Relaxed structures: Nb2Zn3Ga

In Nb2Zn3Ga, one Nb atom in 8 was replaced by Sc, Zr or Hf. All runs used one cell of 24 atoms, in which the atoms and the lattice relaxed.

Nb2Zn3Ga (R-3m), relaxed in rVV10 (our DFT code):
{"group": "R-3m", "cell": {"a": 5.04, "c": 12.62}, "sites": [["Ga", "3a", 0, 0, 0], ["Nb", "6c", 0, 0, 0.3716], ["Zn", "9d", 0, 0.5, 0.5]]}

Nb2Zn3Ga (R-3m), relaxed in HSEsol (our DFT code):
{"group": "R-3m", "cell": {"a": 4.946, "c": 12.419}, "sites": [["Ga", "3a", 0, 0, 0], ["Nb", "6c", 0, 0, 0.3709], ["Zn", "9d", 0, 0.5, 0.5]]}

Nb2Zn3Ga (R-3m), relaxed in HSE06 (our DFT code):
{"group": "R-3m", "cell": {"a": 4.989, "c": 12.553}, "sites": [["Ga", "3a", 0, 0, 0], ["Nb", "6c", 0, 0, 0.3706], ["Zn", "9d", 0, 0.5, 0.5]]}

Sc substituting for Nb in Nb2Zn3Ga (R-3m), 1 in 8, relaxed in r2SCAN (our DFT code):
{"group": "R3m", "cell": {"a": 10.009, "c": 12.487}, "sites": [["Ga", "3a", 0, 0, 0.0006], ["Ga", "9b", 0.1684, 0.3368, 0.3327], ["Nb", "3a", 0, 0, 0.6313], ["Nb", "9b", 0.0078, 0.5039, 0.6254], ["Nb", "9b", 0.1669, 0.3338, 0.7064], ["Sc", "3a", 0, 0, 0.374], ["Zn", "9b", 0.0837, 0.1674, 0.1664], ["Zn", "9b", 0.1665, 0.0833, 0.8334], ["Zn", "18c", 0.0001, 0.2515, 0.5003]]}

Sc substituting for Nb in Nb2Zn3Ga (R-3m), 1 in 8, relaxed in PBEsol (VASP):
{"group": "R3m", "cell": {"a": 9.949, "c": 12.409}, "sites": [["Ga", "3a", 0, 0, 0.0007], ["Ga", "9b", 0.1686, 0.3372, 0.3327], ["Nb", "3a", 0, 0, 0.6311], ["Nb", "9b", 0.0071, 0.5036, 0.6254], ["Nb", "9b", 0.1669, 0.3337, 0.7064], ["Sc", "3a", 0, 0, 0.374], ["Zn", "9b", 0.0837, 0.1674, 0.1663], ["Zn", "9b", 0.1665, 0.0832, 0.8335], ["Zn", "18c", 0.0002, 0.2516, 0.5002]]}

Sc substituting for Nb in Nb2Zn3Ga (R-3m), 1 in 8, relaxed in rVV10 (our DFT code):
{"group": "R3m", "cell": {"a": 10.128, "c": 12.644}, "sites": [["Ga", "3a", 0, 0, 0.0007], ["Ga", "9b", 0.1683, 0.3366, 0.3327], ["Nb", "3a", 0, 0, 0.631], ["Nb", "9b", 0.0073, 0.5036, 0.6254], ["Nb", "9b", 0.1669, 0.3338, 0.7064], ["Sc", "3a", 0, 0, 0.374], ["Zn", "9b", 0.0836, 0.1673, 0.1666], ["Zn", "9b", 0.1666, 0.0833, 0.8334], ["Zn", "18c", 0.0001, 0.2513, 0.5001]]}

Sc substituting for Nb in Nb2Zn3Ga (R-3m), 1 in 8, relaxed in r2SCAN+SOC (our DFT code):
{"group": "R3m", "cell": {"a": 10.009, "c": 12.487}, "sites": [["Ga", "3a", 0, 0, 0.0006], ["Ga", "9b", 0.1684, 0.3368, 0.3327], ["Nb", "3a", 0, 0, 0.6312], ["Nb", "9b", 0.0078, 0.5039, 0.6253], ["Nb", "9b", 0.167, 0.3339, 0.7064], ["Sc", "3a", 0, 0, 0.3741], ["Zn", "9b", 0.0837, 0.1674, 0.1664], ["Zn", "9b", 0.1665, 0.0833, 0.8334], ["Zn", "18c", 0.0002, 0.2515, 0.5003]]}

Sc substituting for Nb in Nb2Zn3Ga (R-3m), 1 in 8, relaxed in HSEsol (our DFT code):
{"group": "R3m", "cell": {"a": 9.949, "c": 12.433}, "sites": [["Ga", "3a", 0, 0, 0.0006], ["Ga", "9b", 0.1687, 0.3374, 0.3326], ["Nb", "3a", 0, 0, 0.6316], ["Nb", "9b", 0.0084, 0.5042, 0.6257], ["Nb", "9b", 0.167, 0.334, 0.706], ["Sc", "3a", 0, 0, 0.3738], ["Zn", "9b", 0.0837, 0.1675, 0.1663], ["Zn", "9b", 0.1665, 0.0832, 0.8334], ["Zn", "18c", 0.0001, 0.2518, 0.5003]]}

Sc substituting for Nb in Nb2Zn3Ga (R-3m), 1 in 8, relaxed in HSE06 (our DFT code):
{"group": "R3m", "cell": {"a": 10.043, "c": 12.567}, "sites": [["Ga", "3a", 0, 0, 0.0006], ["Ga", "9b", 0.1687, 0.3374, 0.3326], ["Nb", "3a", 0, 0, 0.632], ["Nb", "9b", 0.009, 0.5045, 0.6259], ["Nb", "9b", 0.1671, 0.3342, 0.7057], ["Sc", "3a", 0, 0, 0.3737], ["Zn", "9b", 0.0837, 0.1674, 0.1664], ["Zn", "9b", 0.1665, 0.0832, 0.8334], ["Zn", "18c", 0.0001, 0.2519, 0.5003]]}

Zr substituting for Nb in Nb2Zn3Ga (R-3m), 1 in 8, relaxed in r2SCAN (our DFT code):
{"group": "R3m", "cell": {"a": 10.007, "c": 12.508}, "sites": [["Ga", "3a", 0, 0, 0.0003], ["Ga", "9b", 0.168, 0.3361, 0.3329], ["Nb", "3a", 0, 0, 0.6306], ["Nb", "9b", 0.0057, 0.5029, 0.6269], ["Nb", "9b", 0.167, 0.334, 0.7053], ["Zn", "9b", 0.0837, 0.1673, 0.166], ["Zn", "9b", 0.1664, 0.0832, 0.8332], ["Zn", "18c", 0.0003, 0.2518, 0.5005], ["Zr", "3a", 0, 0, 0.3732]]}

Zr substituting for Nb in Nb2Zn3Ga (R-3m), 1 in 8, relaxed in PBEsol (VASP):
{"group": "R3m", "cell": {"a": 9.948, "c": 12.427}, "sites": [["Ga", "3a", 0, 0, 0.0002], ["Ga", "9b", 0.1682, 0.3364, 0.333], ["Nb", "3a", 0, 0, 0.6305], ["Nb", "9b", 0.0053, 0.5026, 0.6268], ["Nb", "9b", 0.1669, 0.3338, 0.7055], ["Zn", "9b", 0.0837, 0.1674, 0.1659], ["Zn", "9b", 0.1664, 0.0832, 0.8333], ["Zn", "18c", 0.0003, 0.2518, 0.5004], ["Zr", "3a", 0, 0, 0.3732]]}

Zr substituting for Nb in Nb2Zn3Ga (R-3m), 1 in 8, relaxed in rVV10 (our DFT code):
{"group": "R3m", "cell": {"a": 10.128, "c": 12.661}, "sites": [["Ga", "3a", 0, 0, 0.0002], ["Ga", "9b", 0.1681, 0.3361, 0.333], ["Nb", "3a", 0, 0, 0.6303], ["Nb", "9b", 0.0055, 0.5027, 0.6268], ["Nb", "9b", 0.167, 0.3339, 0.7055], ["Zn", "9b", 0.0837, 0.1673, 0.1661], ["Zn", "9b", 0.1664, 0.0832, 0.8332], ["Zn", "18c", 0.0003, 0.2517, 0.5004], ["Zr", "3a", 0, 0, 0.3733]]}

Zr substituting for Nb in Nb2Zn3Ga (R-3m), 1 in 8, relaxed in r2SCAN+SOC (our DFT code):
{"group": "R3m", "cell": {"a": 10.007, "c": 12.508}, "sites": [["Ga", "3a", 0, 0, 0.0002], ["Ga", "9b", 0.168, 0.3361, 0.333], ["Nb", "3a", 0, 0, 0.6305], ["Nb", "9b", 0.0058, 0.5029, 0.6269], ["Nb", "9b", 0.167, 0.3341, 0.7054], ["Zn", "9b", 0.0837, 0.1674, 0.166], ["Zn", "9b", 0.1664, 0.0832, 0.8332], ["Zn", "18c", 0.0003, 0.2518, 0.5005], ["Zr", "3a", 0, 0, 0.3733]]}

Zr substituting for Nb in Nb2Zn3Ga (R-3m), 1 in 8, relaxed in HSEsol (our DFT code):
{"group": "R3m", "cell": {"a": 9.943, "c": 12.46}, "sites": [["Ga", "3a", 0, 0, 0.0003], ["Ga", "9b", 0.168, 0.336, 0.3329], ["Nb", "3a", 0, 0, 0.6311], ["Nb", "9b", 0.0062, 0.5031, 0.6275], ["Nb", "9b", 0.1671, 0.3342, 0.7047], ["Zn", "9b", 0.0837, 0.1673, 0.1661], ["Zn", "9b", 0.1664, 0.0832, 0.8331], ["Zn", "18c", 0.0002, 0.2519, 0.5005], ["Zr", "3a", 0, 0, 0.3729]]}

Zr substituting for Nb in Nb2Zn3Ga (R-3m), 1 in 8, relaxed in HSE06 (our DFT code):
{"group": "R3m", "cell": {"a": 10.034, "c": 12.594}, "sites": [["Ga", "3a", 0, 0, 0.0003], ["Ga", "9b", 0.1679, 0.3358, 0.3329], ["Nb", "3a", 0, 0, 0.6312], ["Nb", "9b", 0.0065, 0.5033, 0.6277], ["Nb", "9b", 0.1672, 0.3344, 0.7045], ["Zn", "9b", 0.0836, 0.1673, 0.1662], ["Zn", "9b", 0.1665, 0.0832, 0.8331], ["Zn", "18c", 0.0002, 0.2519, 0.5005], ["Zr", "3a", 0, 0, 0.3728]]}

Hf substituting for Nb in Nb2Zn3Ga (R-3m), 1 in 8, relaxed in r2SCAN (our DFT code):
{"group": "R3m", "cell": {"a": 9.997, "c": 12.49}, "sites": [["Ga", "3a", 0, 0, 0.0004], ["Ga", "9b", 0.1677, 0.3355, 0.3329], ["Hf", "3a", 0, 0, 0.3733], ["Nb", "3a", 0, 0, 0.63], ["Nb", "9b", 0.0053, 0.5027, 0.6269], ["Nb", "9b", 0.167, 0.3339, 0.7055], ["Zn", "9b", 0.0836, 0.1671, 0.1665], ["Zn", "9b", 0.1666, 0.0833, 0.8332], ["Zn", "18c", 0.0001, 0.2512, 0.5002]]}

Hf substituting for Nb in Nb2Zn3Ga (R-3m), 1 in 8, relaxed in PBEsol (VASP):
{"group": "R3m", "cell": {"a": 9.938, "c": 12.41}, "sites": [["Ga", "3a", 0, 0, 0.0004], ["Ga", "9b", 0.168, 0.3359, 0.3329], ["Hf", "3a", 0, 0, 0.3733], ["Nb", "3a", 0, 0, 0.6299], ["Nb", "9b", 0.0049, 0.5024, 0.6268], ["Nb", "9b", 0.1669, 0.3338, 0.7056], ["Zn", "9b", 0.0836, 0.1672, 0.1664], ["Zn", "9b", 0.1666, 0.0833, 0.8333], ["Zn", "18c", 0.0001, 0.2513, 0.5002]]}

Hf substituting for Nb in Nb2Zn3Ga (R-3m), 1 in 8, relaxed in rVV10 (our DFT code):
{"group": "R3m", "cell": {"a": 10.119, "c": 12.645}, "sites": [["Ga", "3a", 0, 0, 0.0004], ["Ga", "9b", 0.1679, 0.3358, 0.3329], ["Hf", "3a", 0, 0, 0.3735], ["Nb", "3a", 0, 0, 0.6297], ["Nb", "9b", 0.005, 0.5025, 0.6268], ["Nb", "9b", 0.167, 0.3339, 0.7056], ["Zn", "9b", 0.0836, 0.1671, 0.1665], ["Zn", "9b", 0.1666, 0.0833, 0.8332], ["Zn", "18c", 0.0001, 0.2512, 0.5002]]}

Hf substituting for Nb in Nb2Zn3Ga (R-3m), 1 in 8, relaxed in r2SCAN+SOC (our DFT code):
{"group": "R3m", "cell": {"a": 9.996, "c": 12.489}, "sites": [["Ga", "3a", 0, 0, 0.0004], ["Ga", "9b", 0.1677, 0.3354, 0.3329], ["Hf", "3a", 0, 0, 0.3734], ["Nb", "3a", 0, 0, 0.6299], ["Nb", "9b", 0.0054, 0.5027, 0.6268], ["Nb", "9b", 0.167, 0.334, 0.7055], ["Zn", "9b", 0.0836, 0.1671, 0.1665], ["Zn", "9b", 0.1666, 0.0833, 0.8331], ["Zn", "18c", 0.0001, 0.2512, 0.5003]]}

Hf substituting for Nb in Nb2Zn3Ga (R-3m), 1 in 8, relaxed in HSEsol (our DFT code):
{"group": "R3m", "cell": {"a": 9.936, "c": 12.445}, "sites": [["Ga", "3a", 0, 0, 0.0004], ["Ga", "9b", 0.1678, 0.3356, 0.3328], ["Hf", "3a", 0, 0, 0.3729], ["Nb", "3a", 0, 0, 0.6306], ["Nb", "9b", 0.006, 0.503, 0.6275], ["Nb", "9b", 0.1671, 0.3342, 0.7049], ["Zn", "9b", 0.0836, 0.1672, 0.1664], ["Zn", "9b", 0.1666, 0.0833, 0.8331], ["Zn", "18c", 0.0001, 0.2515, 0.5003]]}

Hf substituting for Nb in Nb2Zn3Ga (R-3m), 1 in 8, relaxed in HSE06 (our DFT code):
{"group": "R3m", "cell": {"a": 10.027, "c": 12.579}, "sites": [["Ga", "3a", 0, 0, 0.0004], ["Ga", "9b", 0.1678, 0.3355, 0.3328], ["Hf", "3a", 0, 0, 0.3729], ["Nb", "3a", 0, 0, 0.6307], ["Nb", "9b", 0.0063, 0.5031, 0.6277], ["Nb", "9b", 0.1671, 0.3343, 0.7047], ["Zn", "9b", 0.0836, 0.1671, 0.1664], ["Zn", "9b", 0.1666, 0.0833, 0.8331], ["Zn", "18c", 0, 0.2516, 0.5004]]}
